Relaxed structures: Cu6Sn

In Cu6Sn, every Sn atom was replaced by Ge or Pb. Each began in the structure of Cu6Sn, and the atoms and the lattice relaxed within its symmetry.

Cu6Sn (R-3m), unstable to distortion according to a learned potential, relaxed in SG4 (VASP):
{"group": "R-3m", "cell": {"a": 4.15, "c": 18.09}, "sites": [["Cu", "6c", 0, 0, 0.1446], ["Cu", "6c", 0, 0, 0.2782], ["Cu", "6c", 0, 0, 0.4318], ["Sn", "3a", 0, 0, 0]]}

Cu6Ge (R-3m), relaxed in PBEsol (GPAW):
{"group": "R-3m", "cell": {"a": 4.077, "c": 17.5}, "sites": [["Cu", "6c", 0, 0, 0.1433], ["Cu", "6c", 0, 0, 0.2854], ["Cu", "6c", 0, 0, 0.4309], ["Ge", "3a", 0, 0, 0]]}

Cu6Ge (R-3m), relaxed in SG4 (VASP):
{"group": "R-3m", "cell": {"a": 4.068, "c": 17.458}, "sites": [["Cu", "6c", 0, 0, 0.1431], ["Cu", "6c", 0, 0, 0.2854], ["Cu", "6c", 0, 0, 0.4308], ["Ge", "3a", 0, 0, 0]]}

Cu6Pb (R-3m), relaxed in PBEsol (GPAW):
{"group": "R-3m", "cell": {"a": 4.116, "c": 19.562}, "sites": [["Cu", "6c", 0, 0, 0.1424], ["Cu", "6c", 0, 0, 0.2653], ["Cu", "6c", 0, 0, 0.4378], ["Pb", "3a", 0, 0, 0]]}

Cu6Pb (R-3m), relaxed in SG4 (VASP):
{"group": "R-3m", "cell": {"a": 4.119, "c": 19.389}, "sites": [["Cu", "6c", 0, 0, 0.1426], ["Cu", "6c", 0, 0, 0.2662], ["Cu", "6c", 0, 0, 0.4372], ["Pb", "3a", 0, 0, 0]]}

Cu6Ge (R-3m), held on the lattice of Cu6Sn, relaxed in r2SCAN (VASP):
{"group": "R-3m", "cell": {"a": 4.162, "c": 18.216}, "sites": [["Cu", "6c", 0, 0, 0.1438], ["Cu", "6c", 0, 0, 0.2855], ["Cu", "6c", 0, 0, 0.4319], ["Ge", "3a", 0, 0, 0]]}

Cu6Ge (R-3m), held on the lattice of Cu6Sn, relaxed in PBEsol (GPAW):
{"group": "R-3m", "cell": {"a": 4.154, "c": 18.126}, "sites": [["Cu", "6c", 0, 0, 0.144], ["Cu", "6c", 0, 0, 0.2856], ["Cu", "6c", 0, 0, 0.4317], ["Ge", "3a", 0, 0, 0]]}

Cu6Ge (R-3m), held on the lattice of Cu6Sn, relaxed in SG4 (VASP):
{"group": "R-3m", "cell": {"a": 4.15, "c": 18.092}, "sites": [["Cu", "6c", 0, 0, 0.1438], ["Cu", "6c", 0, 0, 0.2856], ["Cu", "6c", 0, 0, 0.4315], ["Ge", "3a", 0, 0, 0]]}
